Relaxed structures: W4Se5Te3

A uniaxial stress strained W4Se5Te3 along [010]. Positive strain is tensile. Indices refer to the conventional cell of the ordered crystal (Cm). On the hexagonal axes of the simpler crystal in which Se and Te aren't told apart, [010] is of the type <11-20>. The atoms and the rest of the lattice relaxed, so that the only stress is the imposed one.

W4Se5Te3 (Cm), +1.2% uniaxial strain along [010], relaxed in r2SCAN+D3(BJ) (VASP):
{"group": "Cm", "cell": {"a": 27.714, "b": 3.426, "c": 5.832, "beta": 100.94}, "sites": [["Se", "2a", 0.0673, 0.5, 0.2501], ["Se", "2a", 0.1854, 0, 0.857], ["Se", "2a", 0.3119, 0, 0.6392], ["Se", "2a", 0.3133, 0.5, 0.1412], ["Se", "2a", 0.4322, 0, 0.7483], ["Te", "2a", 0.057, 0, 0.7437], ["Te", "2a", 0.195, 0.5, 0.3672], ["Te", "2a", 0.4409, 0.5, 0.2559], ["W", "2a", 0.126, 0, 0.4707], ["W", "2a", 0.1263, 0.5, 0.9695], ["W", "2a", 0.3723, 0.5, 0.5326], ["W", "2a", 0.3723, 0, 0.0246]]}

W4Se5Te3 (Cm), +1.2% uniaxial strain along [010], relaxed in rev-vdW-DF2 (VASP):
{"group": "Cm", "cell": {"a": 27.721, "b": 3.429, "c": 5.835, "beta": 101.0}, "sites": [["Se", "2a", 0.0664, 0.5, 0.2483], ["Se", "2a", 0.1862, 0, 0.8573], ["Se", "2a", 0.3112, 0, 0.639], ["Se", "2a", 0.3125, 0.5, 0.1407], ["Se", "2a", 0.4331, 0, 0.75], ["Te", "2a", 0.0562, 0, 0.7423], ["Te", "2a", 0.1957, 0.5, 0.3678], ["Te", "2a", 0.4418, 0.5, 0.2573], ["W", "2a", 0.1259, 0, 0.47], ["W", "2a", 0.1263, 0.5, 0.9688], ["W", "2a", 0.3724, 0, 0.0255], ["W", "2a", 0.3724, 0.5, 0.533]]}

W4Se5Te3 (Cm), +2.4% uniaxial strain along [010], relaxed in r2SCAN+D3(BJ) (VASP):
{"group": "Cm", "cell": {"a": 27.65, "b": 3.466, "c": 5.818, "beta": 100.95}, "sites": [["Se", "2a", 0.0674, 0.5, 0.2516], ["Se", "2a", 0.1852, 0, 0.8583], ["Se", "2a", 0.3119, 0, 0.6378], ["Se", "2a", 0.3134, 0.5, 0.1399], ["Se", "2a", 0.4322, 0, 0.7469], ["Te", "2a", 0.0571, 0, 0.7451], ["Te", "2a", 0.195, 0.5, 0.3687], ["Te", "2a", 0.4408, 0.5, 0.2545], ["W", "2a", 0.1261, 0, 0.471], ["W", "2a", 0.1262, 0.5, 0.9699], ["W", "2a", 0.3723, 0.5, 0.5322], ["W", "2a", 0.3724, 0, 0.0241]]}

W4Se5Te3 (Cm), +2.4% uniaxial strain along [010], relaxed in rev-vdW-DF2 (VASP):
{"group": "Cm", "cell": {"a": 27.653, "b": 3.47, "c": 5.821, "beta": 100.99}, "sites": [["Se", "2a", 0.0665, 0.5, 0.2505], ["Se", "2a", 0.1861, 0, 0.8591], ["Se", "2a", 0.3113, 0, 0.6371], ["Se", "2a", 0.3126, 0.5, 0.139], ["Se", "2a", 0.433, 0, 0.7479], ["Te", "2a", 0.0563, 0, 0.7443], ["Te", "2a", 0.1956, 0.5, 0.3696], ["Te", "2a", 0.4417, 0.5, 0.2553], ["W", "2a", 0.1259, 0, 0.4708], ["W", "2a", 0.1262, 0.5, 0.9696], ["W", "2a", 0.3724, 0, 0.0247], ["W", "2a", 0.3724, 0.5, 0.5322]]}

W4Se5Te3 (Cm), +3.6% uniaxial strain along [010], relaxed in r2SCAN+D3(BJ) (VASP):
{"group": "Cm", "cell": {"a": 27.584, "b": 3.507, "c": 5.803, "beta": 100.92}, "sites": [["Se", "2a", 0.0679, 0.5, 0.2553], ["Se", "2a", 0.1865, 0, 0.8618], ["Se", "2a", 0.188, 0.5, 0.364], ["Se", "2a", 0.3149, 0.5, 0.1399], ["Se", "2a", 0.4325, 0, 0.7462], ["Te", "2a", 0.0592, 0, 0.7476], ["Te", "2a", 0.3051, 0, 0.6295], ["Te", "2a", 0.4429, 0.5, 0.2528], ["W", "2a", 0.1276, 0.5, 0.9768], ["W", "2a", 0.1277, 0, 0.4687], ["W", "2a", 0.3738, 0, 0.0293], ["W", "2a", 0.3739, 0.5, 0.5281]]}

W4Se5Te3 (Cm), +3.6% uniaxial strain along [010], relaxed in rev-vdW-DF2 (VASP):
{"group": "Cm", "cell": {"a": 27.582, "b": 3.51, "c": 5.805, "beta": 100.97}, "sites": [["Se", "2a", 0.0666, 0.5, 0.2528], ["Se", "2a", 0.1859, 0, 0.861], ["Se", "2a", 0.3114, 0, 0.6352], ["Se", "2a", 0.3127, 0.5, 0.1371], ["Se", "2a", 0.4329, 0, 0.7456], ["Te", "2a", 0.0563, 0, 0.7466], ["Te", "2a", 0.1956, 0.5, 0.3715], ["Te", "2a", 0.4417, 0.5, 0.2531], ["W", "2a", 0.1259, 0, 0.4717], ["W", "2a", 0.1262, 0.5, 0.9705], ["W", "2a", 0.3724, 0, 0.0237], ["W", "2a", 0.3724, 0.5, 0.5312]]}

W4Se5Te3 (Cm), +3.6% uniaxial strain along [010], other dimensions held, relaxed in r2SCAN+D3(BJ) (VASP):
{"group": "Cm", "cell": {"a": 27.776, "b": 3.507, "c": 5.845, "beta": 100.98}, "sites": [["Se", "2a", 0.0684, 0.5, 0.2563], ["Se", "2a", 0.1859, 0, 0.8622], ["Se", "2a", 0.1875, 0.5, 0.3647], ["Se", "2a", 0.3155, 0.5, 0.1394], ["Se", "2a", 0.432, 0, 0.7451], ["Te", "2a", 0.0598, 0, 0.7486], ["Te", "2a", 0.3056, 0, 0.629], ["Te", "2a", 0.4423, 0.5, 0.2519], ["W", "2a", 0.1276, 0.5, 0.9784], ["W", "2a", 0.1277, 0, 0.4698], ["W", "2a", 0.3738, 0, 0.0278], ["W", "2a", 0.3739, 0.5, 0.5268]]}

W4Se5Te3 (Cm), +3.6% uniaxial strain along [010], other dimensions held, relaxed in rev-vdW-DF2 (VASP):
{"group": "Cm", "cell": {"a": 27.791, "b": 3.51, "c": 5.848, "beta": 101.02}, "sites": [["Se", "2a", 0.0671, 0.5, 0.2537], ["Se", "2a", 0.1853, 0, 0.8614], ["Se", "2a", 0.3119, 0, 0.6346], ["Se", "2a", 0.3133, 0.5, 0.1369], ["Se", "2a", 0.4324, 0, 0.7447], ["Te", "2a", 0.0569, 0, 0.7473], ["Te", "2a", 0.195, 0.5, 0.3719], ["Te", "2a", 0.441, 0.5, 0.2523], ["W", "2a", 0.1259, 0, 0.4729], ["W", "2a", 0.1262, 0.5, 0.9718], ["W", "2a", 0.3724, 0, 0.0222], ["W", "2a", 0.3724, 0.5, 0.5303]]}
